Pt2AgSn4 (R-3m)

The starting structure is a calculated one from the Alexandria database (agm002194964).

How was it computed?
We optimised the atoms and lattice with plane-wave r2SCAN in VASP, keeping the symmetry. For comparison we relaxed it with PBEsol (VASP) and the machine-learned potential PET-MAD-S 1.6.

Computing times, on virtual CPUs of a shared Intel Xeon server
Method | k-points | One run
r2SCAN (VASP) | 9×9×9 | not given
r2SCAN (GPAW) | 9×9×9 | 21 min on 8 CPUs
PBEsol (VASP) | 9×9×9 | not given
SCAN (VASP) | 9×9×9 | not given
OFR2 (VASP) | 9×9×9 | not given
PET-MAD-S 1.6 | n/a | under 1 s on 1 CPU
One run is the wall time to compute the 7-atom cell from scratch, at fixed geometry with those k-points, plus any analysis of its bands, orbitals and charges, which differs between methods.

The density of states is a broadened average over interpolated bands, and can be 20% or more from the value at the Fermi level itself.

Where are the atoms?
The crystal is trigonal (R-3m). Its primitive cell in JSON:
{"lattice_angstrom": [[-4.4113, 0.0, 0.0], [2.2056, -3.8203, 0.0], [2.2056, 1.2734, 9.2466]], "species": ["Ag", "Sn", "Sn", "Sn", "Sn", "Pt", "Pt"], "fractional": [[0.0, 0.0, 0.0], [0.4018, 0.2009, 0.6027], [0.5982, 0.7991, 0.3973], [0.7771, 0.3886, 0.1657], [0.2229, 0.6114, 0.8343], [0.2001, 0.1001, 0.3002], [0.7999, 0.8999, 0.6998]]}

What does the calculation predict?
Method | Formation energy (eV/atom) | Volume per atom (Å³) | Bulk modulus (GPa) | Density of states at E_F (states/eV per atom)
r2SCAN | −0.363 | 22.26 | n/a | 0.32
PBEsol | −0.402 | 21.81 | n/a | 0.33
PET-MAD-S 1.6 | −0.377 | 22.30 | 82 | n/a

It has no band gap in r2SCAN.

What is known of its stability?
At 0 K, PET-MAD-S 1.6 finds no imaginary vibration in a supercell of 28 atoms.